Sc4IrAg3 (P4/mmm)

The starting structure is a calculated one from the Alexandria database (agm005988621).

How was it computed?
The geometry is from r2SCAN (our DFT code, 500 eV cutoff) under symmetry constraints. Values from the hybrid HSE06 (our DFT code), PBEsol (our DFT code) and the machine-learned potential PET-OMat-S follow a separate relaxation.

Computing times, on virtual CPUs of a shared AMD EPYC server
Method | k-points | One run
r2SCAN (our DFT code) | 12×12×3 | 52 s on 1 CPU
PBEsol (our DFT code) | 12×12×3 | 37 s on 1 CPU
MS0 (VASP) | 12×12×3 | not given
r2SCAN+SOC (our DFT code) | 12×12×3 | 89 s on 6 CPUs
HSE06 (our DFT code) | 10×10×3 | 36 s on 8 CPUs
PET-OMat-S | n/a | under 1 s on 1 CPU
One run is the wall time to compute the 8-atom cell from scratch, at fixed geometry with those k-points, plus any analysis of its bands, orbitals and charges, which differs between methods.

HSE06 tends to make a metal's bands too wide and its moments too large, so a GGA is often nearer to measurement. The density of states is a broadened average over interpolated bands, and can be 20% or more from the value at the Fermi level itself.

What does the calculation predict?
Method | Formation energy (eV/atom) | Volume per atom (Å³) | Bulk modulus (GPa) | Density of states at E_F (states/eV per atom)
r2SCAN | −0.497 | 19.05 | n/a | 0.73
HSE06 | −0.517 | 19.17 | n/a | 0.59
PBEsol | −0.479 | 18.54 | 105 | 0.83
PET-OMat-S | −0.480 | 19.36 | 93 | n/a

It has no band gap in r2SCAN. It has none in HSE06 either.

What is known of its stability?
At 0 K, HSE06 finds no imaginary vibration at the zone centre.

Where are the atoms?
The crystal is tetragonal (P4/mmm). Its primitive cell in fractional coordinates:
a, b, c = 3.313, 3.313, 13.884 Å; α, β, γ = 90°, 90°, 90°
Sc 0 0 0.1111
Sc 0 0 0.8889
Sc 0 0 0.3717
Sc 0 0 0.6283
Ag 0.5 0.5 0.5
Ag 0.5 0.5 0.2436
Ag 0.5 0.5 0.7564
Ir 0.5 0.5 0